Relaxed structures: Sr4Zn

In Sr4Zn, every Sr atom was replaced by Na, Ca or Ba. Each began in the structure of Sr4Zn, and the atoms and the lattice relaxed within its symmetry.

Sr4Zn (I4/mmm), relaxed in PBEsol (our DFT code):
{"group": "I4/mmm", "cell": {"a": 3.966, "c": 26.586}, "sites": [["Sr", "4e", 0, 0, 0.1899], ["Sr", "4e", 0, 0, 0.4313], ["Zn", "2a", 0, 0, 0]]}

Sr4Zn (I4/mmm), relaxed in AM05 (SIESTA):
{"group": "I4/mmm", "cell": {"a": 3.855, "c": 26.15}, "sites": [["Sr", "4e", 0, 0, 0.1888], ["Sr", "4e", 0, 0, 0.4319], ["Zn", "2a", 0, 0, 0]]}

Na4Zn (I4/mmm), unstable to distortion according to a learned potential, relaxed in r2SCAN (our DFT code):
{"group": "I4/mmm", "cell": {"a": 3.579, "c": 24.252}, "sites": [["Na", "4e", 0, 0, 0.1918], ["Na", "4e", 0, 0, 0.424], ["Zn", "2a", 0, 0, 0]]}

Na4Zn (I4/mmm), unstable to distortion according to a learned potential, relaxed in HSE06 (our DFT code):
{"group": "I4/mmm", "cell": {"a": 3.638, "c": 24.16}, "sites": [["Na", "4e", 0, 0, 0.1915], ["Na", "4e", 0, 0, 0.4227], ["Zn", "2a", 0, 0, 0]]}

Na4Zn (I4/mmm), unstable to distortion according to a learned potential, relaxed in AM05 (SIESTA):
{"group": "I4/mmm", "cell": {"a": 3.504, "c": 24.091}, "sites": [["Na", "4e", 0, 0, 0.1913], ["Na", "4e", 0, 0, 0.4229], ["Zn", "2a", 0, 0, 0]]}

Ca4Zn (I4/mmm), relaxed in HSE06 (our DFT code):
{"group": "I4/mmm", "cell": {"a": 3.85, "c": 24.508}, "sites": [["Ca", "4e", 0, 0, 0.1915], ["Ca", "4e", 0, 0, 0.4275], ["Zn", "2a", 0, 0, 0]]}

Ca4Zn (I4/mmm), relaxed in AM05 (SIESTA):
{"group": "I4/mmm", "cell": {"a": 3.69, "c": 23.899}, "sites": [["Ca", "4e", 0, 0, 0.1899], ["Ca", "4e", 0, 0, 0.4292], ["Zn", "2a", 0, 0, 0]]}

Ba4Zn (I4/mmm), relaxed in r2SCAN (our DFT code):
{"group": "I4/mmm", "cell": {"a": 4.219, "c": 29.523}, "sites": [["Ba", "4e", 0, 0, 0.1886], ["Ba", "4e", 0, 0, 0.4361], ["Zn", "2a", 0, 0, 0]]}

Ba4Zn (I4/mmm), relaxed in HSE06 (our DFT code):
{"group": "I4/mmm", "cell": {"a": 4.276, "c": 29.384}, "sites": [["Ba", "4e", 0, 0, 0.1887], ["Ba", "4e", 0, 0, 0.4348], ["Zn", "2a", 0, 0, 0]]}

Ba4Zn (I4/mmm), relaxed in AM05 (SIESTA):
{"group": "I4/mmm", "cell": {"a": 3.923, "c": 27.178}, "sites": [["Ba", "4e", 0, 0, 0.1884], ["Ba", "4e", 0, 0, 0.4336], ["Zn", "2a", 0, 0, 0]]}

Ca4Zn (I4/mmm), held on the lattice of Sr4Zn, relaxed in PBEsol (our DFT code):
{"group": "I4/mmm", "cell": {"a": 3.966, "c": 26.587}, "sites": [["Ca", "4e", 0, 0, 0.1908], ["Ca", "4e", 0, 0, 0.4322], ["Zn", "2a", 0, 0, 0]]}

Ca4Zn (I4/mmm), held on the lattice of Sr4Zn, relaxed in r2SCAN (our DFT code):
{"group": "I4/mmm", "cell": {"a": 4.044, "c": 27.306}, "sites": [["Ca", "4e", 0, 0, 0.1906], ["Ca", "4e", 0, 0, 0.433], ["Zn", "2a", 0, 0, 0]]}

Ca4Zn (I4/mmm), held on the lattice of Sr4Zn, relaxed in HSE06 (our DFT code):
{"group": "I4/mmm", "cell": {"a": 4.118, "c": 27.077}, "sites": [["Ca", "4e", 0, 0, 0.1918], ["Ca", "4e", 0, 0, 0.4311], ["Zn", "2a", 0, 0, 0]]}

Ca4Zn (I4/mmm), held on the lattice of Sr4Zn, relaxed in AM05 (SIESTA):
{"group": "I4/mmm", "cell": {"a": 3.855, "c": 26.134}, "sites": [["Ca", "4e", 0, 0, 0.1889], ["Ca", "4e", 0, 0, 0.433], ["Zn", "2a", 0, 0, 0]]}
